Relaxed structures: Zn3HgSe4

Biaxial strain was applied to Zn3HgSe4 in the (010) plane. Positive strain is tensile. Indices refer to the conventional cell of the ordered crystal (Pm). On the hexagonal axes of the simpler crystal in which Zn and Hg aren't told apart, (010) is of the type {11-20}. The atoms and the rest of the lattice relaxed, so that the only stress is the imposed one.

Zn3HgSe4 (Pm), -0.5% biaxial strain in the (010) plane, relaxed in PBEsol (VASP):
{"group": "Pm", "cell": {"a": 6.653, "b": 4.074, "c": 7.023, "beta": 90.04}, "sites": [["Hg", "1a", 0.0062, 0, 0.8381], ["Se", "1a", 0.4003, 0, 0.834], ["Se", "1a", 0.8669, 0, 0.1868], ["Se", "1b", 0.369, 0.5, 0.33], ["Se", "1b", 0.8617, 0.5, 0.6478], ["Zn", "1a", 0.4986, 0, 0.1724], ["Zn", "1b", 0.0008, 0.5, 0.331], ["Zn", "1b", 0.4966, 0.5, 0.6598]]}

Zn3HgSe4 (Pm), -1% biaxial strain in the (010) plane, relaxed in PBEsol (VASP):
{"group": "Pm", "cell": {"a": 6.62, "b": 4.094, "c": 6.988, "beta": 90.04}, "sites": [["Hg", "1a", 0.0054, 0, 0.8384], ["Se", "1a", 0.4009, 0, 0.8325], ["Se", "1a", 0.8673, 0, 0.1887], ["Se", "1b", 0.3695, 0.5, 0.3284], ["Se", "1b", 0.8621, 0.5, 0.6494], ["Zn", "1a", 0.4983, 0, 0.172], ["Zn", "1b", 0.0007, 0.5, 0.3312], ["Zn", "1b", 0.4959, 0.5, 0.6595]]}

Zn3HgSe4 (Pm), -1.5% biaxial strain in the (010) plane, relaxed in PBEsol (VASP):
{"group": "Pm", "cell": {"a": 6.586, "b": 4.115, "c": 6.953, "beta": 90.04}, "sites": [["Hg", "1a", 0.0046, 0, 0.8392], ["Se", "1a", 0.4014, 0, 0.8306], ["Se", "1a", 0.8676, 0, 0.1912], ["Se", "1b", 0.3701, 0.5, 0.3263], ["Se", "1b", 0.8627, 0.5, 0.6513], ["Zn", "1a", 0.4979, 0, 0.1711], ["Zn", "1b", 0.0006, 0.5, 0.3317], ["Zn", "1b", 0.4952, 0.5, 0.6587]]}

Zn3HgSe4 (Pm), -1.5% biaxial strain in the (010) plane, other dimensions held, relaxed in PBEsol (VASP):
{"group": "Pm", "cell": {"a": 6.586, "b": 4.055, "c": 6.953, "beta": 90.04}, "sites": [["Hg", "1a", 0.0064, 0, 0.8388], ["Se", "1a", 0.4014, 0, 0.8331], ["Se", "1a", 0.8667, 0, 0.1884], ["Se", "1b", 0.3691, 0.5, 0.3287], ["Se", "1b", 0.8616, 0.5, 0.6486], ["Zn", "1a", 0.4982, 0, 0.1722], ["Zn", "1b", 0.001, 0.5, 0.3309], ["Zn", "1b", 0.4956, 0.5, 0.6592]]}
